Relaxed structures: HfZrSe2Te2

One point defect at a time was put into HfZrSe2Te2: Se vacancy (next to 3 Zr); Zr vacancy; Hf vacancy. The perfect cell has 24 atoms. Its lattice was held, and the atoms relaxed.

A neutral Se vacancy (next to 3 Zr) in HfZrSe2Te2 (P3m1), 24-atom cell, relaxed in r2SCAN+D3(BJ):
{"group": "P3m1", "cell": {"a": 7.751, "c": 12.992}, "sites": [["Hf", "1a", 0, 0, 0.5187], ["Hf", "3d", 0.5, 0.0001, 0.5174], ["Se", "1c", "2/3", "1/3", 0.6295], ["Se", "3d", 0.1672, 0.3344, 0.6304], ["Se", "3d", 0.3352, 0.1676, 0.8679], ["Te", "1b", "1/3", "2/3", 0.3775], ["Te", "1c", "2/3", "1/3", 0.1266], ["Te", "3d", 0.1683, 0.3365, 0.1233], ["Te", "3d", 0.3323, 0.1661, 0.3776], ["Zr", "1a", 0, 0, 0.9846], ["Zr", "3d", 0.503, 0.006, 0.9837]]}

A neutral Se vacancy (next to 3 Zr) in HfZrSe2Te2 (P3m1), 24-atom cell, relaxed in PBE+D3(BJ):
{"group": "P3m1", "cell": {"a": 7.609, "c": 12.718}, "sites": [["Hf", "1c", "2/3", "1/3", 0.5173], ["Hf", "3d", 0.1667, 0.3333, 0.5156], ["Se", "1b", "1/3", "2/3", 0.634], ["Se", "3d", 0.0022, 0.5011, 0.8636], ["Se", "3d", 0.3323, 0.1661, 0.6348], ["Te", "1a", 0, 0, 0.3691], ["Te", "1b", "1/3", "2/3", 0.1328], ["Te", "3d", 0.3296, 0.1648, 0.131], ["Te", "3d", 0.5005, 0.0011, 0.3691], ["Zr", "1c", "2/3", "1/3", 0.9854], ["Zr", "3d", 0.1699, 0.3399, 0.9855]]}

A neutral Zr vacancy in HfZrSe2Te2 (P3m1), 24-atom cell, relaxed in r2SCAN+D3(BJ) (doubtful: the cell, or its vacuum, may be too small for this result):
{"group": "P3m1", "cell": {"a": 7.751, "c": 12.992}, "sites": [["Hf", "1a", 0, 0, 0.5234], ["Hf", "3d", 0.5006, 0.0012, 0.5255], ["Se", "1b", "1/3", "2/3", 0.8567], ["Se", "1c", "2/3", "1/3", 0.6372], ["Se", "3d", 0.1656, 0.3313, 0.6353], ["Se", "3d", 0.3146, 0.1573, 0.8707], ["Te", "1b", "1/3", "2/3", 0.3882], ["Te", "1c", "2/3", "1/3", 0.1149], ["Te", "3d", 0.2021, 0.4042, 0.125], ["Te", "3d", 0.3343, 0.1672, 0.383], ["Zr", "3d", 0.506, 0.0119, 0.9597]]}

A neutral Zr vacancy in HfZrSe2Te2 (P3m1), 24-atom cell, relaxed in PBE+D3(BJ) (doubtful: the cell, or its vacuum, may be too small for this result):
{"group": "P3m1", "cell": {"a": 7.609, "c": 12.718}, "sites": [["Hf", "1a", 0, 0, 0.5214], ["Hf", "3d", 0.5008, 0.0016, 0.5244], ["Se", "1b", "1/3", "2/3", 0.8527], ["Se", "1c", "2/3", "1/3", 0.6431], ["Se", "3d", 0.1653, 0.3305, 0.6399], ["Se", "3d", 0.3096, 0.1548, 0.8681], ["Te", "1b", "1/3", "2/3", 0.3811], ["Te", "1c", "2/3", "1/3", 0.1227], ["Te", "3d", 0.1963, 0.3925, 0.1297], ["Te", "3d", 0.3346, 0.1673, 0.3746], ["Zr", "3d", 0.5054, 0.0107, 0.9622]]}

A neutral Hf vacancy in HfZrSe2Te2 (P3m1), 24-atom cell, relaxed in r2SCAN+D3(BJ) (doubtful: the cell, or its vacuum, may be too small for this result):
{"group": "P3m1", "cell": {"a": 7.751, "c": 12.992}, "sites": [["Hf", "3d", 0.0125, 0.5063, 0.5392], ["Se", "1b", "1/3", "2/3", 0.8612], ["Se", "1c", "2/3", "1/3", 0.6407], ["Se", "3d", 0.159, 0.3181, 0.628], ["Se", "3d", 0.3314, 0.1657, 0.863], ["Te", "1b", "1/3", "2/3", 0.3858], ["Te", "1c", "2/3", "1/3", 0.1145], ["Te", "3d", 0.1671, 0.3342, 0.1195], ["Te", "3d", 0.4022, 0.2011, 0.3773], ["Zr", "1a", 0, 0, 0.9762], ["Zr", "3d", 0.0011, 0.5005, 0.9743]]}

A neutral Hf vacancy in HfZrSe2Te2 (P3m1), 24-atom cell, relaxed in PBE+D3(BJ) (doubtful: the cell, or its vacuum, may be too small for this result):
{"group": "P3m1", "cell": {"a": 7.609, "c": 12.718}, "sites": [["Hf", "3d", 0.3446, 0.1723, 0.5363], ["Se", "1a", 0, 0, 0.6446], ["Se", "1c", "2/3", "1/3", 0.8559], ["Se", "3d", 0.0203, 0.5102, 0.631], ["Se", "3d", 0.168, 0.3359, 0.8589], ["Te", "1a", 0, 0, 0.1216], ["Te", "1c", "2/3", "1/3", 0.3772], ["Te", "3d", 0.1386, 0.2772, 0.3719], ["Te", "3d", 0.5005, 0.001, 0.1278], ["Zr", "1b", "1/3", "2/3", 0.9782], ["Zr", "3d", 0.3348, 0.1674, 0.9757]]}
